Relaxed structures: MoSiC2

One point defect at a time was put into MoSiC2: Si vacancy (site 1 of 2); Si vacancy (site 2 of 2); Mo vacancy (site 2 of 2). The perfect cell has 32 atoms. Its lattice was held, and the atoms relaxed.

MoSiC2 (P3m1), relaxed in r2SCAN:
{"group": "P3m1", "cell": {"a": 3.107, "c": 10.985}, "sites": [["C", "1a", 0, 0, 0.2478], ["C", "1b", "1/3", "2/3", 0.0189], ["C", "1b", "1/3", "2/3", 0.4733], ["C", "1c", "2/3", "1/3", 0.7435], ["Mo", "1b", "1/3", "2/3", 0.8251], ["Mo", "1c", "2/3", "1/3", 0.5661], ["Si", "1a", 0, 0, 0.072], ["Si", "1b", "1/3", "2/3", 0.3013]]}

A neutral Si vacancy (site 1 of 2) in MoSiC2 (P3m1), 32-atom cell, relaxed in r2SCAN:
{"group": "P3m1", "cell": {"a": 6.215, "c": 10.985}, "sites": [["C", "1a", 0, 0, 0.7422], ["C", "1b", "1/3", "2/3", 0.2536], ["C", "1c", "2/3", "1/3", 0.5257], ["C", "1c", "2/3", "1/3", 0.9812], ["C", "3d", 0.1669, 0.3337, 0.5264], ["C", "3d", 0.1848, 0.3696, 0.993], ["C", "3d", 0.3346, 0.1673, 0.254], ["C", "3d", 0.5001, 0.0002, 0.7531], ["Mo", "1b", "1/3", "2/3", 0.4363], ["Mo", "1c", "2/3", "1/3", 0.1769], ["Mo", "3d", 0.1661, 0.3321, 0.1675], ["Mo", "3d", 0.3333, 0.1666, 0.4333], ["Si", "1c", "2/3", "1/3", 0.6979], ["Si", "3d", 0.1649, 0.3299, 0.7016], ["Si", "3d", 0.5031, 0.0062, 0.9264]]}

A neutral Si vacancy (site 1 of 2) in MoSiC2 (P3m1), 32-atom cell, relaxed in PBEsol:
{"group": "P3m1", "cell": {"a": 6.184, "c": 10.971}, "sites": [["C", "1a", 0, 0, 0.5255], ["C", "1a", 0, 0, 0.9823], ["C", "1b", "1/3", "2/3", 0.7441], ["C", "1c", "2/3", "1/3", 0.2533], ["C", "3d", 0.0003, 0.5001, 0.5267], ["C", "3d", 0.1661, 0.3321, 0.254], ["C", "3d", 0.333, 0.1665, 0.7531], ["C", "3d", 0.5171, 0.0342, 0.993], ["Mo", "1a", 0, 0, 0.176], ["Mo", "1c", "2/3", "1/3", 0.4356], ["Mo", "3d", 0.0012, 0.5006, 0.1679], ["Mo", "3d", 0.1666, 0.3332, 0.4326], ["Si", "1a", 0, 0, 0.6976], ["Si", "3d", 0.0029, 0.5014, 0.7016], ["Si", "3d", 0.3268, 0.1634, 0.9262]]}

A neutral Si vacancy (site 2 of 2) in MoSiC2 (P3m1), 32-atom cell, relaxed in r2SCAN:
{"group": "P3m1", "cell": {"a": 6.215, "c": 10.985}, "sites": [["C", "1a", 0, 0, 0.5112], ["C", "1a", 0, 0, 0.9737], ["C", "1b", "1/3", "2/3", 0.7526], ["C", "1c", "2/3", "1/3", 0.2417], ["C", "3d", 0.0019, 0.5009, 0.986], ["C", "3d", 0.1603, 0.3206, 0.259], ["C", "3d", 0.3875, 0.1938, 0.7607], ["C", "3d", 0.5032, 0.0064, 0.5236], ["Mo", "1a", 0, 0, 0.1696], ["Mo", "1c", "2/3", "1/3", 0.4248], ["Mo", "3d", 0.0131, 0.5066, 0.1785], ["Mo", "3d", 0.1665, 0.333, 0.4371], ["Si", "1b", "1/3", "2/3", 0.9307], ["Si", "3d", 0.0063, 0.5031, 0.693], ["Si", "3d", 0.3379, 0.169, 0.9304]]}

A neutral Si vacancy (site 2 of 2) in MoSiC2 (P3m1), 32-atom cell, relaxed in PBEsol:
{"group": "P3m1", "cell": {"a": 6.184, "c": 10.971}, "sites": [["C", "1a", 0, 0, 0.5139], ["C", "1a", 0, 0, 0.9754], ["C", "1b", "1/3", "2/3", 0.7529], ["C", "1c", "2/3", "1/3", 0.24], ["C", "3d", 0.0019, 0.5009, 0.987], ["C", "3d", 0.1597, 0.3194, 0.2594], ["C", "3d", 0.384, 0.192, 0.7606], ["C", "3d", 0.5045, 0.0089, 0.5231], ["Mo", "1a", 0, 0, 0.1688], ["Mo", "1c", "2/3", "1/3", 0.4228], ["Mo", "3d", 0.0141, 0.507, 0.1779], ["Mo", "3d", 0.1667, 0.3333, 0.4369], ["Si", "1b", "1/3", "2/3", 0.9305], ["Si", "3d", 0.0063, 0.5031, 0.6928], ["Si", "3d", 0.3377, 0.1688, 0.9305]]}

A neutral Mo vacancy (site 2 of 2) in MoSiC2 (P3m1), 32-atom cell, relaxed in r2SCAN:
{"group": "P3m1", "cell": {"a": 6.215, "c": 10.985}, "sites": [["C", "1a", 0, 0, 0.5272], ["C", "1a", 0, 0, 0.9738], ["C", "1b", "1/3", "2/3", 0.7519], ["C", "1c", "2/3", "1/3", 0.2439], ["C", "3d", 0.0006, 0.5003, 0.9835], ["C", "3d", 0.1667, 0.3334, 0.2583], ["C", "3d", 0.3352, 0.1676, 0.7527], ["C", "3d", 0.5043, 0.0085, 0.5249], ["Mo", "1c", "2/3", "1/3", 0.4267], ["Mo", "3d", 0.0138, 0.5069, 0.1769], ["Mo", "3d", 0.166, 0.332, 0.4345], ["Si", "1a", 0, 0, 0.702], ["Si", "1b", "1/3", "2/3", 0.929], ["Si", "3d", 0.3301, 0.1651, 0.9308], ["Si", "3d", 0.5004, 0.0008, 0.6981]]}

A neutral Mo vacancy (site 2 of 2) in MoSiC2 (P3m1), 32-atom cell, relaxed in PBEsol:
{"group": "P3m1", "cell": {"a": 6.184, "c": 10.971}, "sites": [["C", "1a", 0, 0, 0.5279], ["C", "1a", 0, 0, 0.9749], ["C", "1b", "1/3", "2/3", 0.7525], ["C", "1c", "2/3", "1/3", 0.2441], ["C", "3d", 0.0006, 0.5003, 0.9849], ["C", "3d", 0.1647, 0.3294, 0.2568], ["C", "3d", 0.3354, 0.1677, 0.7534], ["C", "3d", 0.504, 0.0081, 0.5246], ["Mo", "1c", "2/3", "1/3", 0.4259], ["Mo", "3d", 0.0132, 0.5066, 0.1767], ["Mo", "3d", 0.1655, 0.331, 0.4332], ["Si", "1a", 0, 0, 0.7024], ["Si", "1b", "1/3", "2/3", 0.9294], ["Si", "3d", 0.3311, 0.1656, 0.9313], ["Si", "3d", 0.5003, 0.0006, 0.6979]]}
